Monoclinic CrGaSe3 from first principles

The starting structure is a calculated one from the Alexandria database (agm003728686).

VASP relaxed the cell in r2SCAN+rVV10, with PBE PAW potentials (Cr, Ga_d, Se), a 450 eV cutoff, Gaussian smearing of 0.02 eV. That geometry also served for the hybrid HSE06 (VASP) and the hybrid CAM-B3LYP (VASP). A copy was also relaxed with rev-vdW-DF2 (VASP).

Computing times, on virtual CPUs of a shared AMD EPYC server
Method | k-points | One run
r2SCAN+rVV10 (VASP) | 4×7×3 | 5.3 min on 12 CPUs
rev-vdW-DF2 (VASP) | 4×7×3 | 3.1 min on 8 CPUs
TM (VASP) | 4×7×3 | 4.6 min on 6 CPUs
CAM-B3LYP (VASP) | 2×4×2 | 13 min on 16 CPUs
HSE06 (VASP) | 3×4×2 | 36 min on 16 CPUs
One run is the wall time to compute the 10-atom cell from scratch, at fixed geometry with those k-points, plus any analysis of its bands, orbitals and charges, which differs between methods. Semilocal runs correct the energies, forces and stresses of HSE06 (VASP) for a coarse k-mesh, and a single run's time leaves them out.

CAM-B3LYP is a long-range-corrected hybrid that was made for molecules, and leaves out a solid's screening. CAM-B3LYP typically makes a semiconductor's gap 2.5 eV too wide. The HSE06 k-mesh is coarse, which can put its gap about 0.1 eV off. The spins were started parallel.

The crystal is monoclinic (P21/m). Its primitive cell in POSCAR format:
CrGaSe3
1.0
6.2922 0 0.0314
0 3.7281 0
-1.2764 0 10.0009
Cr Ga Se
2 2 6
Direct
0.5353 0.75 0.6633
0.4647 0.25 0.3367
0.0043 0.75 0.2434
0.9957 0.25 0.7566
0.2672 0.75 0.4488
0.7328 0.25 0.5512
0.6298 0.75 0.2134
0.3702 0.25 0.7866
0.8347 0.75 0.8585
0.1653 0.25 0.1415

Cr has 6 Se at 2.53 to 2.58 Å; Ga has 4 Se at 2.34 to 2.49 Å.

Property | r2SCAN+rVV10 | HSE06 | rev-vdW-DF2 | CAM-B3LYP
Band gap (eV) | 0.87 | 1.40 | 0.48 | 4.09
Formation energy (eV/atom) | −0.714 | n/a | −0.470 | n/a
Spin moment per atom (μB) | 0.60 | 0.60 | 0.60 | 0.60
Volume per atom (Å³) | 23.48 | n/a | 23.45 | n/a
Harmonic-mean electron mass (m_e) | n/a | n/a | 0.521 | n/a
Harmonic-mean hole mass (m_e) | 0.59 | n/a | n/a | n/a

In r2SCAN+rVV10 the valence edge is mainly Se p; the conduction edge is mainly Cr d.